Relaxed structures: Ta8Au

Films of Ta8Au with (001) faces were cut to different thicknesses. Each has the bulk's composition, and bare surfaces. The in-plane lattice was held at the bulk's, and all atoms relaxed.

Ta8Au (I4/mmm), relaxed in PBEsol:
{"group": "I4/mmm", "cell": {"a": 9.614, "c": 3.416}, "sites": [["Au", "2a", 0, 0, 0], ["Ta", "8h", 0.1686, 0.1686, 0.5], ["Ta", "8i", 0, 0.332, 0]]}

The (001) surface of Ta8Au (I4/mmm), 3.4 Å film, relaxed in r2SCAN:
18
Lattice="9.6622 0 0 0 9.6622 0 0 0 14.708" pbc="T T F"
Ta 1.773 1.773 6.516
Ta 7.889 1.773 6.516
Ta 1.773 7.889 6.516
Ta 7.889 7.889 6.516
Ta 4.831 1.61 6.621
Ta 1.61 4.831 6.621
Ta 8.052 4.831 6.621
Ta 4.831 8.052 6.621
Au 4.831 4.831 6.958
Au 0 0 7.75
Ta 3.221 0 8.087
Ta 6.441 0 8.087
Ta 0 3.221 8.087
Ta 0 6.441 8.087
Ta 3.058 3.058 8.192
Ta 6.604 3.058 8.192
Ta 3.058 6.604 8.192
Ta 6.604 6.604 8.192

The (001) surface of Ta8Au (I4/mmm), 3.4 Å film, relaxed in PBEsol:
18
Lattice="9.6141 0 0 0 9.6141 0 0 0 14.708" pbc="T T F"
Ta 1.732 1.732 6.538
Ta 7.882 1.732 6.538
Ta 1.732 7.882 6.538
Ta 7.882 7.882 6.538
Ta 4.807 1.616 6.62
Ta 1.616 4.807 6.62
Ta 7.999 4.807 6.62
Ta 4.807 7.999 6.62
Au 4.807 4.807 6.844
Au 0 0 7.864
Ta 3.191 0 8.088
Ta 6.423 0 8.088
Ta 0 3.191 8.088
Ta 0 6.423 8.088
Ta 3.075 3.075 8.17
Ta 6.539 3.075 8.17
Ta 3.075 6.539 8.17
Ta 6.539 6.539 8.17

The (001) surface of Ta8Au (I4/mmm), 5.1 Å film, relaxed in r2SCAN:
27
Lattice="9.6622 0 0 0 9.6622 0 0 0 16.4159" pbc="T T F"
Au 4.831 4.831 6.389
Ta 4.831 1.562 6.68
Ta 1.712 1.712 6.716
Ta 7.95 1.712 6.716
Ta 1.562 4.831 6.68
Ta 8.1 4.831 6.68
Ta 1.712 7.95 6.716
Ta 7.95 7.95 6.716
Ta 4.831 8.1 6.68
Au 0 0 8.208
Ta 3.202 0 8.208
Ta 6.46 0 8.208
Ta 0 3.202 8.208
Ta 3.282 3.282 8.208
Ta 6.38 3.282 8.208
Ta 3.282 6.38 8.208
Ta 6.38 6.38 8.208
Ta 0 6.46 8.208
Ta 4.831 1.562 9.736
Ta 1.712 1.712 9.7
Ta 7.95 1.712 9.7
Ta 1.562 4.831 9.736
Ta 8.1 4.831 9.736
Ta 1.712 7.95 9.7
Ta 7.95 7.95 9.7
Ta 4.831 8.1 9.736
Au 4.831 4.831 10.027

The (001) surface of Ta8Au (I4/mmm), 5.1 Å film, relaxed in PBEsol:
27
Lattice="9.6141 0 0 0 9.6141 0 0 0 16.4159" pbc="T T F"
Au 4.807 4.807 6.413
Ta 4.807 1.558 6.694
Ta 1.697 1.697 6.713
Ta 7.917 1.697 6.713
Ta 1.558 4.807 6.694
Ta 8.056 4.807 6.694
Ta 1.697 7.917 6.713
Ta 7.917 7.917 6.713
Ta 4.807 8.056 6.694
Au 0 0 8.208
Ta 3.178 0 8.208
Ta 6.436 0 8.208
Ta 0 3.178 8.208
Ta 3.259 3.259 8.208
Ta 6.355 3.259 8.208
Ta 0 6.436 8.208
Ta 3.259 6.355 8.208
Ta 6.355 6.355 8.208
Ta 4.807 1.558 9.722
Ta 1.697 1.697 9.703
Ta 7.917 1.697 9.703
Ta 1.558 4.807 9.722
Ta 8.056 4.807 9.722
Ta 1.697 7.917 9.703
Ta 7.917 7.917 9.703
Ta 4.807 8.056 9.722
Au 4.807 4.807 10.003

The (001) surface of Ta8Au (I4/mmm), 6.8 Å film, relaxed in r2SCAN:
36
Lattice="9.6622 0 0 0 9.6622 0 0 0 18.1239" pbc="T T F"
Au 4.831 4.831 6.393
Ta 4.831 1.426 6.619
Ta 1.516 1.516 6.584
Ta 8.146 1.516 6.584
Ta 1.426 4.831 6.619
Ta 8.237 4.831 6.619
Ta 1.516 8.146 6.584
Ta 8.146 8.146 6.584
Ta 4.831 8.237 6.619
Ta 3.166 3.166 7.977
Ta 6.497 3.166 7.977
Ta 3.166 6.497 7.977
Ta 6.497 6.497 7.977
Ta 3.111 0 8.336
Ta 6.552 0 8.336
Ta 0 3.111 8.336
Ta 0 6.552 8.336
Au 0 0 8.491
Au 4.831 4.831 9.632
Ta 4.831 1.721 9.787
Ta 1.721 4.831 9.787
Ta 7.942 4.831 9.787
Ta 4.831 7.942 9.787
Ta 1.666 1.666 10.146
Ta 7.997 1.666 10.146
Ta 1.666 7.997 10.146
Ta 7.997 7.997 10.146
Ta 3.405 0 11.505
Ta 6.257 0 11.505
Ta 3.315 3.315 11.54
Ta 6.347 3.315 11.54
Ta 0 3.405 11.505
Ta 0 6.257 11.505
Ta 3.315 6.347 11.54
Ta 6.347 6.347 11.54
Au 0 0 11.731

The (001) surface of Ta8Au (I4/mmm), 6.8 Å film, relaxed in PBEsol:
36
Lattice="9.6141 0 0 0 9.6141 0 0 0 18.1239" pbc="T T F"
Au 4.807 4.807 6.424
Ta 4.807 1.422 6.637
Ta 1.505 1.505 6.606
Ta 8.109 1.505 6.606
Ta 1.422 4.807 6.637
Ta 8.192 4.807 6.637
Ta 1.505 8.109 6.606
Ta 8.109 8.109 6.606
Ta 4.807 8.192 6.637
Ta 3.15 3.15 7.989
Ta 6.465 3.15 7.989
Ta 3.15 6.465 7.989
Ta 6.465 6.465 7.989
Ta 3.099 0 8.343
Ta 6.515 0 8.343
Ta 0 3.099 8.343
Ta 0 6.515 8.343
Au 0 0 8.49
Au 4.807 4.807 9.633
Ta 4.807 1.708 9.781
Ta 1.708 4.807 9.781
Ta 7.906 4.807 9.781
Ta 4.807 7.906 9.781
Ta 1.657 1.657 10.135
Ta 7.957 1.657 10.135
Ta 1.657 7.957 10.135
Ta 7.957 7.957 10.135
Ta 3.385 0 11.486
Ta 6.23 0 11.486
Ta 3.302 3.302 11.518
Ta 6.312 3.302 11.518
Ta 0 3.385 11.486
Ta 0 6.23 11.486
Ta 3.302 6.312 11.518
Ta 6.312 6.312 11.518
Au 0 0 11.699
